CoPtCu2 (I-4m2)

This crystal was derived from CoNiCu2 (I-4m2; itself made from Ni by substitution) by replacing Ni by Pt.

We optimised the atoms and lattice with plane-wave PBEsol in GPAW, keeping the symmetry. For comparison we relaxed it with the machine-learned potential MACE-MPA-0 and r2SCAN (VASP).

Computing times, on virtual CPUs of a shared server
Method | k-points | One run
PBEsol (GPAW) | 14×14×14 | 3.1 min on 8 CPUs
r2SCAN (VASP) | 14×14×14 | not given
MACE-MPA-0 | n/a | under 1 s on 1 CPU
One run is the wall time to compute the 4-atom cell from scratch, at fixed geometry with those k-points, plus any analysis of its bands, orbitals and charges, which differs between methods.

The density of states is a broadened average over interpolated bands, and can be 20% or more from the value at the Fermi level itself. The Fermi velocity is from interpolated bands, which at times puts it 10 to 20% too low. The spins were started parallel, and another order may lie lower.

The crystal is tetragonal, I-4m2 (No. 119), with a = 3.679 Å, c = 7.227 Å. Its sites are Co 2c (0, 1/2, 1/4); Pt 2a (0, 0, 0); Cu 2b (0, 0, 1/2), 2d (1/2, 0, 1/4).

At 0 K, MACE-MPA-0 finds no imaginary vibration in a supercell of 32 atoms.

Property | PBEsol | MACE-MPA-0 | r2SCAN
Formation energy (eV/atom) | 0.017 | −0.009 | n/a
Spin moment per atom (μB) | 0.51 | n/a | 0.60
Volume per atom (Å³) | 12.23 | 12.74 | 12.51
Bulk modulus (GPa) | n/a | 164 | n/a
Density of states at E_F (states/eV per atom) | 1.02 | n/a | 1.03
Mean Fermi velocity (10⁵ m/s) | 2.7 | n/a | 2.7

It has no band gap in PBEsol, and the states at the Fermi level are mainly Co d.